Relaxed structures: Sr4PtAu3As4

One point defect at a time was put into Sr4PtAu3As4: Sr interstitial; H interstitial; O interstitial. The perfect cell has 24 atoms. Its lattice was held, and the atoms relaxed.

A neutral Sr interstitial in Sr4PtAu3As4 (P63/mmc), 24-atom cell, relaxed in PBE:
{"group": "P3m1", "cell": {"a": 8.9, "c": 8.8}, "sites": [["As", "1b", "1/3", "2/3", 0.3155], ["As", "1c", "2/3", "1/3", 0.7382], ["As", "3d", 0.1773, 0.3545, 0.7501], ["As", "3d", 0.3325, 0.1662, 0.2487], ["Au", "3d", 0.1721, 0.3441, 0.2299], ["Au", "3d", 0.3175, 0.1587, 0.7418], ["Pt", "1b", "1/3", "2/3", 0.6151], ["Pt", "1c", "2/3", "1/3", 0.2463], ["Sr", "1a", 0, 0, 0.4932], ["Sr", "1a", 0, 0, 0.9954], ["Sr", "1b", "1/3", "2/3", 0.9603], ["Sr", "3d", 0.5144, 0.0288, 0.4911], ["Sr", "3d", 0.5303, 0.0605, 0.0003]]}

A neutral H interstitial in Sr4PtAu3As4 (P63/mmc), 24-atom cell, relaxed in PBE:
{"group": "P3m1", "cell": {"a": 8.9, "c": 8.8}, "sites": [["As", "1b", "1/3", "2/3", 0.2462], ["As", "1c", "2/3", "1/3", 0.7405], ["As", "3d", 0.1704, 0.3408, 0.7359], ["As", "3d", 0.342, 0.171, 0.242], ["Au", "3d", 0.165, 0.3299, 0.244], ["Au", "3d", 0.329, 0.1645, 0.7451], ["H", "1b", "1/3", "2/3", 0.9538], ["Pt", "1b", "1/3", "2/3", 0.767], ["Pt", "1c", "2/3", "1/3", 0.2454], ["Sr", "1a", 0, 0, 0.4917], ["Sr", "1a", 0, 0, 0.9924], ["Sr", "3d", 0.5017, 0.0033, 0.4929], ["Sr", "3d", 0.5033, 0.0065, 0.9951]]}

A neutral O interstitial in Sr4PtAu3As4 (P63/mmc), 24-atom cell, relaxed in PBE:
25
Lattice="0 8.7998 0 7.7073 0 -4.4498 -7.7073 0 -4.4498" pbc="T T T"
Sr 0.011 4.372 -8.872
As 1.238 2.084 -6.679
Pt -1.258 2.183 -6.674
As -1.265 6.512 -6.662
Au 1.32 6.754 -6.698
Sr 3.819 4.369 -6.568
Sr -3.761 8.793 -6.576
Sr -7.672 0.019 -4.464
Au 2.605 1.904 -4.466
As -2.505 2.26 -4.515
O 2.62 4.871 -4.492
As -5.15 6.504 -4.516
Au 5.182 6.755 -4.468
Sr -0.091 8.793 -4.458
As 5.206 2.083 -4.388
Au -5.092 2.209 -4.425
Sr 0.177 4.36 -4.444
Au -2.559 6.544 -4.421
As 2.544 6.726 -4.359
Sr 3.801 4.36 -2.352
Sr -3.779 8.79 -2.307
As 1.306 2.111 -2.215
Au -1.288 2.209 -2.229
As -1.18 6.504 -2.224
Pt 1.312 6.737 -2.225
